Relaxed structures: Zr2PdGa

In Zr2PdGa, every Ga atom was replaced by Zn, Ge or In. Each began in the structure of Zr2PdGa, and the atoms and the lattice relaxed within its symmetry.

Zr2PdGa (P4/mmm), relaxed in LDA (GPAW):
{"group": "P4/mmm", "cell": {"a": 2.985, "c": 7.77}, "sites": [["Ga", "1d", 0.5, 0.5, 0.5], ["Pd", "1c", 0.5, 0.5, 0], ["Zr", "2g", 0, 0, 0.2483]]}

Zr2PdGa (P4/mmm), relaxed in r2SCAN+D3(BJ) (our DFT code):
{"group": "P4/mmm", "cell": {"a": 3.04, "c": 7.797}, "sites": [["Ga", "1d", 0.5, 0.5, 0.5], ["Pd", "1c", 0.5, 0.5, 0], ["Zr", "2g", 0, 0, 0.249]]}

Zr2PdGa (P4/mmm), relaxed in rev-vdW-DF2 (CP2K):
{"group": "P4/mmm", "cell": {"a": 3.063, "c": 7.813}, "sites": [["Ga", "1d", 0.5, 0.5, 0.5], ["Pd", "1c", 0.5, 0.5, 0], ["Zr", "2g", 0, 0, 0.248]]}

Zr2PdZn (P4/mmm), relaxed in r2SCAN (our DFT code):
{"group": "P4/mmm", "cell": {"a": 3.393, "c": 6.404}, "sites": [["Pd", "1c", 0.5, 0.5, 0], ["Zn", "1d", 0.5, 0.5, 0.5], ["Zr", "2g", 0, 0, 0.2518]]}

Zr2PdZn (P4/mmm), relaxed in LDA (GPAW):
{"group": "P4/mmm", "cell": {"a": 3.325, "c": 6.292}, "sites": [["Pd", "1c", 0.5, 0.5, 0], ["Zn", "1d", 0.5, 0.5, 0.5], ["Zr", "2g", 0, 0, 0.2517]]}

Zr2PdZn (P4/mmm), relaxed in N12 (VASP):
{"group": "P4/mmm", "cell": {"a": 3.347, "c": 6.498}, "sites": [["Pd", "1c", 0.5, 0.5, 0], ["Zn", "1d", 0.5, 0.5, 0.5], ["Zr", "2g", 0, 0, 0.2506]]}

Zr2PdZn (P4/mmm), relaxed in rev-vdW-DF2 (CP2K):
{"group": "P4/mmm", "cell": {"a": 3.388, "c": 6.417}, "sites": [["Pd", "1c", 0.5, 0.5, 0], ["Zn", "1d", 0.5, 0.5, 0.5], ["Zr", "2g", 0, 0, 0.2512]]}

Zr2PdGe (P4/mmm), relaxed in PBEsol (our DFT code):
{"group": "P4/mmm", "cell": {"a": 3.059, "c": 7.616}, "sites": [["Ge", "1d", 0.5, 0.5, 0.5], ["Pd", "1c", 0.5, 0.5, 0], ["Zr", "2g", 0, 0, 0.2491]]}

Zr2PdGe (P4/mmm), relaxed in LDA (GPAW):
{"group": "P4/mmm", "cell": {"a": 3.017, "c": 7.604}, "sites": [["Ge", "1d", 0.5, 0.5, 0.5], ["Pd", "1c", 0.5, 0.5, 0], ["Zr", "2g", 0, 0, 0.2487]]}

Zr2PdGe (P4/mmm), relaxed in N12 (VASP):
{"group": "P4/mmm", "cell": {"a": 3.086, "c": 7.528}, "sites": [["Ge", "1d", 0.5, 0.5, 0.5], ["Pd", "1c", 0.5, 0.5, 0], ["Zr", "2g", 0, 0, 0.2515]]}

Zr2PdGe (P4/mmm), relaxed in rev-vdW-DF2 (CP2K):
{"group": "P4/mmm", "cell": {"a": 3.098, "c": 7.697}, "sites": [["Ge", "1d", 0.5, 0.5, 0.5], ["Pd", "1c", 0.5, 0.5, 0], ["Zr", "2g", 0, 0, 0.2464]]}

Zr2PdIn (P4/mmm), relaxed in PBEsol (our DFT code):
{"group": "P4/mmm", "cell": {"a": 3.078, "c": 8.214}, "sites": [["In", "1d", 0.5, 0.5, 0.5], ["Pd", "1c", 0.5, 0.5, 0], ["Zr", "2g", 0, 0, 0.2288]]}

Zr2PdIn (P4/mmm), relaxed in LDA (GPAW):
{"group": "P4/mmm", "cell": {"a": 3.042, "c": 8.141}, "sites": [["In", "1d", 0.5, 0.5, 0.5], ["Pd", "1c", 0.5, 0.5, 0], ["Zr", "2g", 0, 0, 0.2292]]}

Zr2PdIn (P4/mmm), relaxed in N12 (VASP):
{"group": "P4/mmm", "cell": {"a": 3.102, "c": 8.192}, "sites": [["In", "1d", 0.5, 0.5, 0.5], ["Pd", "1c", 0.5, 0.5, 0], ["Zr", "2g", 0, 0, 0.2291]]}

Zr2PdIn (P4/mmm), relaxed in r2SCAN+D3(BJ) (our DFT code):
{"group": "P4/mmm", "cell": {"a": 3.094, "c": 8.229}, "sites": [["In", "1d", 0.5, 0.5, 0.5], ["Pd", "1c", 0.5, 0.5, 0], ["Zr", "2g", 0, 0, 0.2293]]}

Zr2PdIn (P4/mmm), relaxed in rev-vdW-DF2 (CP2K):
{"group": "P4/mmm", "cell": {"a": 3.116, "c": 8.247}, "sites": [["In", "1d", 0.5, 0.5, 0.5], ["Pd", "1c", 0.5, 0.5, 0], ["Zr", "2g", 0, 0, 0.2278]]}
